Relaxed structures: AlBiFe2O6

In AlBiFe2O6, one Bi atom in 4 was replaced by Sn or Pb. All runs used one cell of 40 atoms, in which the atoms and the lattice relaxed.

Sn substituting for Bi in AlBiFe2O6 (R3), 1 in 4, spin-polarized, relaxed in PBEsol (VASP):
{"group": "R3", "cell": {"a": 10.357, "c": 13.798}, "sites": [["Al", "3a", 0, 0, 0.0175], ["Al", "9b", 0.0035, 0.5037, 0.0175], ["Bi", "9b", 0.1651, 0.829, 0.8282], ["Fe", "3a", 0, 0, 0.2269], ["Fe", "3a", 0, 0, 0.7188], ["Fe", "9b", 0.1644, 0.3337, 0.5605], ["Fe", "9b", 0.1674, 0.337, 0.0461], ["O", "9b", 0.0019, 0.8339, 0.9545], ["O", "9b", 0.005, 0.3378, 0.9596], ["O", "9b", 0.0132, 0.7101, 0.4421], ["O", "9b", 0.0144, 0.1876, 0.447], ["O", "9b", 0.036, 0.1549, 0.1114], ["O", "9b", 0.1591, 0.1547, 0.6167], ["O", "9b", 0.1632, 0.6693, 0.9519], ["O", "9b", 0.1877, 0.0504, 0.7785], ["Sn", "3a", 0, 0, 0.5104]]}

Pb substituting for Bi in AlBiFe2O6 (R3), 1 in 4, spin-polarized, relaxed in PBEsol (VASP):
{"group": "R3", "cell": {"a": 10.337, "c": 13.966}, "sites": [["Al", "3a", 0, 0, 0.0188], ["Al", "9b", 0.1646, 0.3375, 0.3531], ["Bi", "9b", 0.0033, 0.4958, 0.4968], ["Fe", "3a", 0, 0, 0.2288], ["Fe", "3a", 0, 0, 0.6961], ["Fe", "9b", 0.0093, 0.5071, 0.2299], ["Fe", "9b", 0.1634, 0.8297, 0.0495], ["O", "9b", 0.0007, 0.8322, 0.2945], ["O", "9b", 0.0011, 0.8322, 0.9544], ["O", "9b", 0.0029, 0.3398, 0.6228], ["O", "9b", 0.015, 0.2346, 0.4496], ["O", "9b", 0.0214, 0.7157, 0.4486], ["O", "9b", 0.0387, 0.1532, 0.113], ["O", "9b", 0.1625, 0.0326, 0.7659], ["O", "9b", 0.1627, 0.156, 0.6209], ["Pb", "3a", 0, 0, 0.4746]]}
